Rb2CaZn2S4 (C2/m)

The starting structure is a calculated one from the Alexandria database (agm004563805).

How was it computed?
HSE06: hybrid DFT (our DFT code), gave the structure
r2SCAN: meta-GGA DFT (our DFT code), relaxed for itself
PET-OMat-S: machine-learned potential, relaxed for itself
mBEEF: meta-GGA DFT (VASP), at the HSE06 geometry

Computing times, on virtual CPUs of a shared Intel Xeon server
Method | k-points | One run
HSE06 (our DFT code) | 6×3×3 | 83 s on 2 CPUs
HSE06 (VASP) | 4×2×2 | not given
r2SCAN (our DFT code) | 6×3×3 | 57 s on 1 CPU
mBEEF (VASP) | 6×3×3 | not given
r2SCAN (our DFT code, second run) | 6×3×3 | 34 s on 1 CPU
N12-SX (VASP) | 4×2×2 | not given
PET-OMat-S | n/a | under 1 s on 1 CPU
One run is the wall time to compute the 9-atom cell from scratch, at fixed geometry with those k-points, plus any analysis of its bands, orbitals and charges, which differs between methods. Semilocal runs correct the energies, forces and stresses of HSE06 (VASP) for a coarse k-mesh, and a single run's time leaves them out.

The formation energy's elemental references include the S8 molecule. mBEEF is a meta-GGA that was fitted to molecules, solids and adsorption together. mBEEF typically makes a semiconductor's gap 0.5 eV too narrow.

Where are the atoms?
data_Rb2CaZn2S4
_symmetry_space_group_name_H-M 'C2/m'
_symmetry_Int_Tables_number 12
_cell_length_a 15.446
_cell_length_b 4.016
_cell_length_c 7.83
_cell_angle_alpha 90
_cell_angle_beta 109.28
_cell_angle_gamma 90
loop_
_atom_site_label
_atom_site_fract_x
_atom_site_fract_y
_atom_site_fract_z
S1 0.2061 0 0.1595
S2 0.4736 0 0.2274
Ca1 0 0 0
Zn1 0.3283 0 0.0249
Rb1 0.1256 0 0.5416

What does the calculation predict?
Property | Method and value
Band gap (eV) | HSE06 gives 3.44, r2SCAN gives 2.92, mBEEF gives 3.19
Formation energy (eV/atom) | HSE06 gives −1.385, r2SCAN gives −1.483, PET-OMat-S gives −1.251
Volume per atom (Å³) | HSE06 gives 25.47, r2SCAN gives 25.10, PET-OMat-S gives 25.82
Bulk modulus (GPa) | PET-OMat-S gives 29
Harmonic-mean electron mass (m_e) | r2SCAN gives 0.303, mBEEF gives 0.343
Harmonic-mean hole mass (m_e) | mBEEF gives 1.16
Shear modulus (GPa) | PET-OMat-S gives 17
Debye temperature from elasticity (K) | PET-OMat-S gives 251

In HSE06 the gap is direct; the valence edge is mainly S p; the conduction edge is mainly S s and Zn s.

What is known of its stability?
At 0 K, PBEsol in our DFT code finds no imaginary vibration at the zone centre.